Relaxed structures: Ga3Al2As3Sb2

In Ga3Al2As3Sb2, one As atom in 9 (next to 4 Al) was replaced by Ge or Se. All runs used one cell of 30 atoms, in which the atoms and the lattice relaxed.

Ga3Al2As3Sb2 (C2), relaxed in r2SCAN:
{"group": "C2", "cell": {"a": 5.867, "b": 29.267, "c": 4.147, "beta": 134.96}, "sites": [["Al", "2a", 0, 0.1938, 0], ["Al", "2a", 0, 0.5997, 0], ["As", "2b", 0, 0.1466, 0.5], ["As", "2b", 0, 0.3502, 0.5], ["As", "2b", 0, 0.5531, 0.5], ["Ga", "2a", 0, 0.0057, 0], ["Ga", "2a", 0, 0.3974, 0], ["Ga", "2a", 0, 0.8031, 0], ["Sb", "2b", 0, 0.7488, 0.5], ["Sb", "2b", 0, 0.9515, 0.5]]}

Ga3Al2As3Sb2 (C2), relaxed in PBEsol:
{"group": "C2", "cell": {"a": 5.857, "b": 29.184, "c": 4.139, "beta": 134.95}, "sites": [["Al", "2a", 0, 0.1939, 0], ["Al", "2a", 0, 0.5997, 0], ["As", "2b", 0, 0.1466, 0.5], ["As", "2b", 0, 0.3502, 0.5], ["As", "2b", 0, 0.5529, 0.5], ["Ga", "2a", 0, 0.0057, 0], ["Ga", "2a", 0, 0.3974, 0], ["Ga", "2a", 0, 0.8031, 0], ["Sb", "2b", 0, 0.7489, 0.5], ["Sb", "2b", 0, 0.9515, 0.5]]}

Ga3Al2As3Sb2 (started in C2), relaxed in HSE06:
{"group": "Imm2", "cell": {"a": 4.151, "b": 4.153, "c": 29.325}, "sites": [["Al", "2a", 0, 0, 0.1938], ["Al", "2a", 0, 0, 0.5998], ["As", "2b", 0, 0.5, 0.0532], ["As", "2b", 0, 0.5, 0.6467], ["As", "2b", 0, 0.5, 0.8501], ["Ga", "2a", 0, 0, 0.0058], ["Ga", "2a", 0, 0, 0.3974], ["Ga", "2a", 0, 0, 0.8028], ["Sb", "2b", 0, 0.5, 0.2486], ["Sb", "2b", 0, 0.5, 0.4516]]}

Ge substituting for As (next to 4 Al) in Ga3Al2As3Sb2 (C2), 1 in 9, relaxed in r2SCAN:
30
Lattice="-4.151 -4.1092 0 8.3021 -4.1093 0 -2.0755 -2.0546 14.791" pbc="T T T"
Sb -2.075 -4.109 1.424
Sb 2.071 -4.106 1.428
Sb 6.232 -4.112 1.428
Ga 2.076 -6.164 3.04
Ga -2.073 -2.059 3.041
Ga 2.073 -2.05 3.041
As -0.001 -6.159 4.416
As 4.152 -6.169 4.416
As 0 -2.055 4.417
Ga -4.152 -4.116 5.831
Ga 0.001 -4.103 5.831
Ga 4.151 -4.109 5.815
Sb 2.064 -8.228 7.406
Sb -2.075 -4.109 7.402
Sb 2.087 -4.1 7.406
Al -2.093 -6.157 9.116
Al 2.076 -6.164 9.089
Al -2.058 -2.062 9.116
Ge -4.151 -6.164 10.441
As 0.011 -6.168 10.448
As 4.141 -6.16 10.448
Al 0 -8.218 11.849
Al -4.149 -4.138 11.834
Al -0.001 -4.08 11.834
As 2.075 -8.208 13.229
As -2.075 -4.109 13.23
As 2.076 -4.12 13.229
Ga -2.079 -6.165 14.61
Ga 2.076 -6.164 14.627
Ga -2.072 -2.054 14.61

Ge substituting for As (next to 4 Al) in Ga3Al2As3Sb2 (C2), 1 in 9, relaxed in PBEsol:
30
Lattice="-4.1436 -4.0988 0 8.2877 -4.0993 0 -2.0718 -2.0494 14.757" pbc="T T T"
Sb -2.072 -4.099 1.421
Sb 2.066 -4.095 1.425
Sb 6.222 -4.103 1.425
Ga 2.072 -6.148 3.034
Ga -2.068 -2.055 3.036
Ga 2.068 -2.044 3.036
As 4.145 -6.154 4.405
As -0.001 -6.143 4.405
As 0 -2.049 4.407
Ga -4.145 -4.105 5.817
Ga 0.002 -4.092 5.817
Ga 4.144 -4.099 5.799
Sb 2.06 -8.209 7.387
Sb -2.072 -4.099 7.383
Sb 2.085 -4.088 7.387
Al -2.087 -6.141 9.093
Al 2.072 -6.148 9.065
Al -2.057 -2.057 9.093
As 0.011 -6.151 10.423
Ge -4.143 -6.148 10.416
As 4.133 -6.146 10.423
Al 0 -8.198 11.822
Al -4.142 -4.126 11.808
Al -0.002 -4.072 11.808
As 2.073 -8.186 13.201
As -2.072 -4.099 13.201
As 2.071 -4.111 13.201
Ga -2.076 -6.15 14.578
Ga 2.072 -6.148 14.598
Ga -2.067 -2.048 14.578

Ge substituting for As (next to 4 Al) in Ga3Al2As3Sb2 (C2), 1 in 9, relaxed in HSE06:
30
Lattice="-4.1498 -4.1474 0 8.2996 -4.1475 0 -2.0749 -2.0737 14.7279" pbc="T T T"
Sb 6.23 -4.151 1.428
Sb -2.075 -4.147 1.427
Sb 2.069 -4.144 1.428
Ga 2.075 -6.221 3.021
Ga -2.072 -2.077 3.024
Ga 2.073 -2.07 3.024
As -0.001 -6.215 4.412
As 4.151 -6.227 4.412
As 0 -2.074 4.412
Ga -4.152 -4.154 5.813
Ga 0.002 -4.14 5.813
Ga 4.15 -4.147 5.795
Sb 2.064 -8.304 7.4
Sb -2.075 -4.147 7.398
Sb 2.086 -4.139 7.4
Al 2.075 -6.221 9.032
Al -2.082 -6.215 9.058
Al -2.068 -2.08 9.058
Ge -4.15 -6.221 10.398
As 0.013 -6.23 10.405
As 4.137 -6.212 10.405
Al 0 -8.295 11.784
Al -4.148 -4.165 11.762
Al -0.002 -4.13 11.762
As 2.075 -8.285 13.169
As 2.074 -4.157 13.169
As -2.075 -4.147 13.17
Ga -2.081 -6.223 14.537
Ga -2.069 -2.072 14.537
Ga 2.075 -6.221 14.555

Se substituting for As (next to 4 Al) in Ga3Al2As3Sb2 (C2), 1 in 9, relaxed in r2SCAN:
30
Lattice="-4.1656 -4.1898 0 8.3321 -4.1909 0 -2.0828 -2.0949 14.5874" pbc="T T T"
Sb -2.083 -4.19 1.42
Sb 2.086 -4.193 1.415
Sb 6.247 -4.188 1.415
Ga 2.083 -6.285 2.998
Ga 6.245 -6.283 2.995
Ga 2.087 -2.098 2.995
As 0.001 -6.287 4.376
As 4.166 -6.284 4.376
As 0 -2.095 4.368
Ga -4.166 -4.192 5.719
Ga 0.001 -4.188 5.719
Ga 4.166 -4.191 5.734
Sb 2.093 -8.369 7.331
Sb -2.083 -4.19 7.33
Sb 2.074 -4.202 7.331
Al -2.008 -6.291 8.883
Al 2.083 -6.285 8.926
Al 6.175 -6.28 8.883
Se -4.165 -6.285 10.309
As 0.007 -6.292 10.31
As 4.16 -6.278 10.31
Al 0.001 -8.38 11.686
Al 4.163 -8.308 11.727
Al 0.004 -4.263 11.727
As 2.08 -8.39 13.043
As -2.083 -4.19 13.044
As 2.087 -4.181 13.043
Ga -2.084 -6.288 14.431
Ga 2.083 -6.285 14.418
Ga -2.081 -2.092 14.431

Se substituting for As (next to 4 Al) in Ga3Al2As3Sb2 (C2), 1 in 9, relaxed in PBEsol:
30
Lattice="-4.1588 -4.1795 0 8.3189 -4.1809 0 -2.0794 -2.0898 14.5399" pbc="T T T"
Sb -2.079 -4.18 1.416
Sb 2.084 -4.183 1.41
Sb 6.235 -4.178 1.41
Ga 2.08 -6.27 2.988
Ga 6.234 -6.267 2.986
Ga 2.085 -2.094 2.986
As 0.002 -6.273 4.36
As 4.159 -6.267 4.36
As 0 -2.09 4.35
Ga -4.158 -4.181 5.698
Ga 0 -4.179 5.698
Ga 4.16 -4.18 5.717
Sb 2.092 -8.348 7.302
Sb -2.079 -4.18 7.302
Sb 2.069 -4.192 7.302
Al -2.01 -6.276 8.857
Al 2.08 -6.27 8.897
Al 6.171 -6.264 8.857
Se -4.159 -6.27 10.273
As 0.008 -6.278 10.276
As 4.153 -6.262 10.276
Al 0.001 -8.36 11.65
Al 4.156 -8.292 11.687
Al 0.004 -4.248 11.687
As 2.076 -8.371 13.008
As -2.079 -4.18 13.008
As 2.085 -4.169 13.008
Ga -2.079 -6.271 14.386
Ga 2.08 -6.27 14.369
Ga -2.079 -2.089 14.386

Se substituting for As (next to 4 Al) in Ga3Al2As3Sb2 (C2), 1 in 9, relaxed in HSE06:
30
Lattice="-4.1662 -4.1977 0 8.3299 -4.1954 0 -2.0831 -2.0988 14.5929" pbc="T T T"
Sb -2.083 -4.197 1.417
Sb 2.085 -4.198 1.414
Sb 6.244 -4.194 1.414
Ga 2.081 -6.295 2.996
Ga 6.242 -6.293 2.994
Ga 2.087 -2.099 2.994
As 0 -6.296 4.38
As 4.163 -6.294 4.38
As 0 -2.098 4.372
Ga -4.165 -4.2 5.728
Ga -0.002 -4.195 5.728
Ga 4.165 -4.196 5.743
Sb 2.091 -8.383 7.343
Sb -2.083 -4.197 7.345
Sb 2.072 -4.207 7.343
Al -2.01 -6.303 8.894
Al 2.081 -6.295 8.932
Al 6.173 -6.287 8.894
Se -4.167 -6.296 10.313
As 0.007 -6.305 10.316
As 4.156 -6.285 10.316
Al -0.002 -8.394 11.684
Al 4.16 -8.321 11.72
Al 0.003 -4.269 11.72
As 2.078 -8.404 13.043
As -2.083 -4.197 13.043
As 2.085 -4.186 13.043
Ga -2.084 -6.298 14.43
Ga 2.081 -6.295 14.417
Ga 6.247 -6.292 14.43
